Crystal record: K2NaSnOF5 (I4mm)

This crystal was derived from K2NaTiOF5 (I4mm) by replacing Ti by Sn.

HSE06: hybrid DFT (VASP), gave the structure
r2SCAN: meta-GGA DFT (VASP), relaxed for itself
SevenNet-l3i5: machine-learned potential, relaxed for itself
SCAN+rVV10: meta-GGA DFT (VASP), at the HSE06 geometry

Computing times, on virtual CPUs of a shared Intel Xeon server
Method | k-points | One run
HSE06 (VASP) | 3×3×3 | 7.3 min on 8 CPUs
r2SCAN (VASP) | 6×6×6 | 4 min on 4 CPUs
SCAN+rVV10 (VASP) | 6×6×6 | 9.8 min on 2 CPUs
HSE06+BSE (VASP) | 5×5×5 | 12 min on 16 CPUs
SevenNet-l3i5 | n/a | under 1 s on 1 CPU
One run is the wall time to compute the 10-atom cell from scratch, at fixed geometry with those k-points, plus any analysis of its bands, orbitals and charges, which differs between methods. Semilocal runs correct the energies, forces and stresses of HSE06 (VASP) for a coarse k-mesh, and a single run's time leaves them out. The time of a method with +BSE in its name includes its semilocal bands and screening, but not the run whose gap it borrows.

A machine-learned potential finds that this structure, once disturbed, distorts and gains at least 7 meV per atom. SCAN+rVV10 is the meta-GGA SCAN with nonlocal correlation for dispersion forces. SCAN+rVV10 typically makes a semiconductor's gap 0.8 eV too narrow. The HSE06 k-mesh is coarse, which can put its gap about 0.05 eV off.

The crystal is tetragonal (I4mm). Its primitive cell in extended XYZ format, in Å:
10
Lattice="-3.0103 3.0103 4.4158 3.0103 -3.0103 4.4158 3.0103 3.0103 -4.4158" pbc="T T T"
O 0 0 8.64
F 0 0 4.719
F 1.427 1.427 6.505
F -1.427 1.427 6.505
F 1.583 1.583 2.089
F 1.427 -1.427 6.505
Na 0 0 2.031
K 0 3.01 0.085
K 3.01 0 0.085
Sn 0 0 6.752

Na has 4 F at 2.24 and 1 O at 2.22 Å; Sn has 5 F at 2.03 and 1 O at 1.89 Å.

At 0 K, SevenNet-l3i5 finds it unstable, with imaginary vibration at the zone centre (down to 70i cm⁻¹).

Band gap (eV): HSE06 gives 4.65, r2SCAN gives 3.50, SCAN+rVV10 gives 3.44
Formation energy (eV/atom): HSE06 gives −2.606, r2SCAN gives −2.760, SevenNet-l3i5 gives −2.560
Volume per atom (Å³): HSE06 gives 16.01, r2SCAN gives 15.39, SevenNet-l3i5 gives 16.42
Harmonic-mean electron mass (m_e): r2SCAN gives 0.592
Harmonic-mean hole mass (m_e): r2SCAN gives 2.89

In HSE06 the gap is direct; the valence edge is mainly O p. Excitons were added by the Bethe-Salpeter equation (HSE06+BSE, in VASP), on PBEsol bands moved rigidly to the gap of HSE06. In tests, such excitons' binding energies lay up to 35% above those of published calculations. The ions are held still. In a polar crystal their screening weakens the real binding, at times severalfold if it is well under 1 eV. The equation's k-mesh and limited bands can put its refractive index 5% off, or 10% near the absorption edge. HSE06's gap is often 1 to 3 eV too narrow in a wide-gap crystal, and about 1 eV in a thin film, which puts the excitons too low by as much, and an index up to 15% too high. In HSE06+BSE, the lowest direct exciton's binding energy is 2.03 eV, the lowest bright exciton's energy is 2.62 eV and the mean refractive index at 589 nm is 1.61. The binding energy counts from the smallest direct gap, and that exciton is bright.